Relaxed structures: Rh5Cu

In Rh5Cu at 4 GPa, every Cu atom was replaced by Ni or Ag. Each began in the structure of Rh5Cu, and the atoms and the lattice relaxed at 4 GPa within its symmetry.

Rh5Cu (P4/mmm), at 4 GPa, relaxed in SG4 (VASP):
{"group": "P4/mmm", "cell": {"a": 2.663, "c": 11.014}, "sites": [["Cu", "1d", 0.5, 0.5, 0.5], ["Rh", "1a", 0, 0, 0], ["Rh", "2g", 0, 0, 0.3384], ["Rh", "2h", 0.5, 0.5, 0.1715]]}

Rh5Cu (P4/mmm), at 4 GPa, relaxed in r2SCAN+rVV10 (our DFT code):
{"group": "P4/mmm", "cell": {"a": 2.669, "c": 11.012}, "sites": [["Cu", "1d", 0.5, 0.5, 0.5], ["Rh", "1a", 0, 0, 0], ["Rh", "2g", 0, 0, 0.3393], ["Rh", "2h", 0.5, 0.5, 0.1719]]}

Rh5Cu (P4/mmm), at 4 GPa, relaxed in HSE06 (our DFT code):
{"group": "P4/mmm", "cell": {"a": 2.663, "c": 11.085}, "sites": [["Cu", "1d", 0.5, 0.5, 0.5], ["Rh", "1a", 0, 0, 0], ["Rh", "2g", 0, 0, 0.3359], ["Rh", "2h", 0.5, 0.5, 0.1713]]}

Rh5Ni (P4/mmm), at 4 GPa, relaxed in r2SCAN (our DFT code):
{"group": "P4/mmm", "cell": {"a": 2.668, "c": 10.975}, "sites": [["Ni", "1d", 0.5, 0.5, 0.5], ["Rh", "1a", 0, 0, 0], ["Rh", "2g", 0, 0, 0.3448], ["Rh", "2h", 0.5, 0.5, 0.1729]]}

Rh5Ni (P4/mmm), at 4 GPa, relaxed in PBEsol (our DFT code):
{"group": "P4/mmm", "cell": {"a": 2.653, "c": 10.95}, "sites": [["Ni", "1d", 0.5, 0.5, 0.5], ["Rh", "1a", 0, 0, 0], ["Rh", "2g", 0, 0, 0.3436], ["Rh", "2h", 0.5, 0.5, 0.1726]]}

Rh5Ni (P4/mmm), at 4 GPa, relaxed in SG4 (VASP):
{"group": "P4/mmm", "cell": {"a": 2.653, "c": 10.948}, "sites": [["Ni", "1d", 0.5, 0.5, 0.5], ["Rh", "1a", 0, 0, 0], ["Rh", "2g", 0, 0, 0.3435], ["Rh", "2h", 0.5, 0.5, 0.1726]]}

Rh5Ni (P4/mmm), at 4 GPa, relaxed in r2SCAN+rVV10 (our DFT code):
{"group": "P4/mmm", "cell": {"a": 2.659, "c": 10.941}, "sites": [["Ni", "1d", 0.5, 0.5, 0.5], ["Rh", "1a", 0, 0, 0], ["Rh", "2g", 0, 0, 0.3449], ["Rh", "2h", 0.5, 0.5, 0.1729]]}

Rh5Ni (P4/mmm), at 4 GPa, relaxed in HSE06 (our DFT code):
{"group": "P4/mmm", "cell": {"a": 2.66, "c": 10.898}, "sites": [["Ni", "1d", 0.5, 0.5, 0.5], ["Rh", "1a", 0, 0, 0], ["Rh", "2g", 0, 0, 0.3448], ["Rh", "2h", 0.5, 0.5, 0.1732]]}

Rh5Ag (P4/mmm), at 4 GPa, relaxed in r2SCAN (our DFT code):
{"group": "P4/mmm", "cell": {"a": 2.693, "c": 11.636}, "sites": [["Ag", "1d", 0.5, 0.5, 0.5], ["Rh", "1a", 0, 0, 0], ["Rh", "2g", 0, 0, 0.3186], ["Rh", "2h", 0.5, 0.5, 0.1629]]}

Rh5Ag (P4/mmm), at 4 GPa, relaxed in PBEsol (our DFT code):
{"group": "P4/mmm", "cell": {"a": 2.679, "c": 11.542}, "sites": [["Ag", "1d", 0.5, 0.5, 0.5], ["Rh", "1a", 0, 0, 0], ["Rh", "2g", 0, 0, 0.3198], ["Rh", "2h", 0.5, 0.5, 0.1633]]}

Rh5Ag (P4/mmm), at 4 GPa, relaxed in SG4 (VASP):
{"group": "P4/mmm", "cell": {"a": 2.679, "c": 11.538}, "sites": [["Ag", "1d", 0.5, 0.5, 0.5], ["Rh", "1a", 0, 0, 0], ["Rh", "2g", 0, 0, 0.32], ["Rh", "2h", 0.5, 0.5, 0.1634]]}

Rh5Ag (P4/mmm), at 4 GPa, relaxed in HSE06 (our DFT code):
{"group": "P4/mmm", "cell": {"a": 2.68, "c": 11.638}, "sites": [["Ag", "1d", 0.5, 0.5, 0.5], ["Rh", "1a", 0, 0, 0], ["Rh", "2g", 0, 0, 0.3167], ["Rh", "2h", 0.5, 0.5, 0.1627]]}
